Relaxed structures: GeSi3

In GeSi3, one Ge atom in 7 was replaced by Al, Ga or As. All runs used one cell of 28 atoms, in which the atoms and the lattice relaxed.

Al substituting for Ge in GeSi3 (R3m), 1 in 7, relaxed in PBE (VASP):
{"group": "R3", "cell": {"a": 10.339, "c": 19.288}, "sites": [["Al", "3a", 0, 0, 0.9125], ["Ge", "9b", 0.0485, 0.2379, 0.5783], ["Ge", "9b", 0.142, 0.7133, 0.9103], ["Si", "3a", 0, 0, 0.039], ["Si", "3a", 0, 0, 0.4105], ["Si", "3a", 0, 0, 0.5337], ["Si", "9b", 0.0469, 0.2392, 0.2007], ["Si", "9b", 0.0476, 0.2378, 0.0784], ["Si", "9b", 0.0483, 0.2383, 0.7042], ["Si", "9b", 0.1418, 0.7152, 0.4106], ["Si", "9b", 0.1421, 0.7149, 0.5327], ["Si", "9b", 0.1435, 0.7153, 0.0362]]}

Ga substituting for Ge in GeSi3 (R3m), 1 in 7, relaxed in PBE (VASP):
{"group": "R3", "cell": {"a": 10.327, "c": 19.257}, "sites": [["Ga", "3a", 0, 0, 0.9124], ["Ge", "9b", 0.049, 0.2385, 0.578], ["Ge", "9b", 0.1418, 0.7137, 0.9105], ["Si", "3a", 0, 0, 0.0374], ["Si", "3a", 0, 0, 0.4105], ["Si", "3a", 0, 0, 0.5337], ["Si", "9b", 0.0471, 0.239, 0.2006], ["Si", "9b", 0.0474, 0.2373, 0.078], ["Si", "9b", 0.0482, 0.2383, 0.7041], ["Si", "9b", 0.1421, 0.715, 0.4109], ["Si", "9b", 0.1432, 0.7152, 0.0365], ["Si", "9b", 0.1441, 0.7142, 0.5333]]}

As substituting for Ge in GeSi3 (R3m), 1 in 7, relaxed in PBE (VASP):
{"group": "R3", "cell": {"a": 10.32, "c": 19.191}, "sites": [["As", "3a", 0, 0, 0.0895], ["Ge", "9b", 0.0492, 0.8115, 0.7552], ["Ge", "9b", 0.1418, 0.4285, 0.089], ["Si", "3a", 0, 0, 0.4662], ["Si", "3a", 0, 0, 0.5888], ["Si", "3a", 0, 0, 0.9606], ["Si", "9b", 0.0469, 0.8093, 0.6287], ["Si", "9b", 0.0471, 0.8103, 0.2564], ["Si", "9b", 0.0479, 0.8067, 0.1336], ["Si", "9b", 0.1421, 0.4272, 0.5894], ["Si", "9b", 0.1425, 0.4284, 0.9628], ["Si", "9b", 0.1444, 0.4286, 0.4666]]}
